Relaxed structures: Ag

Hydrostatic pressure was applied to Ag. The atoms and the lattice relaxed at each pressure.

Ag (P63/mmc), at 2.5 GPa, relaxed in PBEsol (our DFT code):
{"group": "P6_3/mmc", "cell": {"a": 2.853, "c": 9.281}, "sites": [["Ag", "2a", 0, 0, 0], ["Ag", "2c", "1/3", "2/3", 0.25]]}

Ag (P63/mmc), at 2.5 GPa, relaxed in PBE+rVV10L (VASP):
{"group": "P6_3/mmc", "cell": {"a": 2.894, "c": 9.396}, "sites": [["Ag", "2a", 0, 0, 0], ["Ag", "2c", "1/3", "2/3", 0.25]]}

Ag (P63/mmc), at 2.5 GPa, relaxed in r2SCAN (our DFT code):
{"group": "P6_3/mmc", "cell": {"a": 2.89, "c": 9.376}, "sites": [["Ag", "2a", 0, 0, 0], ["Ag", "2c", "1/3", "2/3", 0.25]]}

Ag (P63/mmc), at 2.5 GPa, relaxed in LDA (CP2K):
{"group": "P6_3/mmc", "cell": {"a": 2.834, "c": 9.229}, "sites": [["Ag", "2a", 0, 0, 0], ["Ag", "2c", "1/3", "2/3", 0.25]]}

Ag (P63/mmc), at 5 GPa, relaxed in PBEsol (our DFT code):
{"group": "P6_3/mmc", "cell": {"a": 2.835, "c": 9.232}, "sites": [["Ag", "2a", 0, 0, 0], ["Ag", "2c", "1/3", "2/3", 0.25]]}

Ag (P63/mmc), at 5 GPa, relaxed in PBE+rVV10L (VASP):
{"group": "P6_3/mmc", "cell": {"a": 2.874, "c": 9.336}, "sites": [["Ag", "2a", 0, 0, 0], ["Ag", "2c", "1/3", "2/3", 0.25]]}

Ag (P63/mmc), at 5 GPa, relaxed in r2SCAN (our DFT code):
{"group": "P6_3/mmc", "cell": {"a": 2.87, "c": 9.316}, "sites": [["Ag", "2a", 0, 0, 0], ["Ag", "2c", "1/3", "2/3", 0.25]]}

Ag (P63/mmc), at 5 GPa, relaxed in LDA (CP2K):
{"group": "P6_3/mmc", "cell": {"a": 2.818, "c": 9.183}, "sites": [["Ag", "2a", 0, 0, 0], ["Ag", "2c", "1/3", "2/3", 0.25]]}

Ag (P63/mmc), at 7.5 GPa, relaxed in PBEsol (our DFT code):
{"group": "P6_3/mmc", "cell": {"a": 2.818, "c": 9.187}, "sites": [["Ag", "2a", 0, 0, 0], ["Ag", "2c", "1/3", "2/3", 0.25]]}

Ag (P63/mmc), at 7.5 GPa, relaxed in PBE+rVV10L (VASP):
{"group": "P6_3/mmc", "cell": {"a": 2.855, "c": 9.282}, "sites": [["Ag", "2a", 0, 0, 0], ["Ag", "2c", "1/3", "2/3", 0.25]]}

Ag (P63/mmc), at 7.5 GPa, relaxed in r2SCAN (our DFT code):
{"group": "P6_3/mmc", "cell": {"a": 2.852, "c": 9.262}, "sites": [["Ag", "2a", 0, 0, 0], ["Ag", "2c", "1/3", "2/3", 0.25]]}

Ag (P63/mmc), at 7.5 GPa, relaxed in LDA (CP2K):
{"group": "P6_3/mmc", "cell": {"a": 2.803, "c": 9.138}, "sites": [["Ag", "2a", 0, 0, 0], ["Ag", "2c", "1/3", "2/3", 0.25]]}
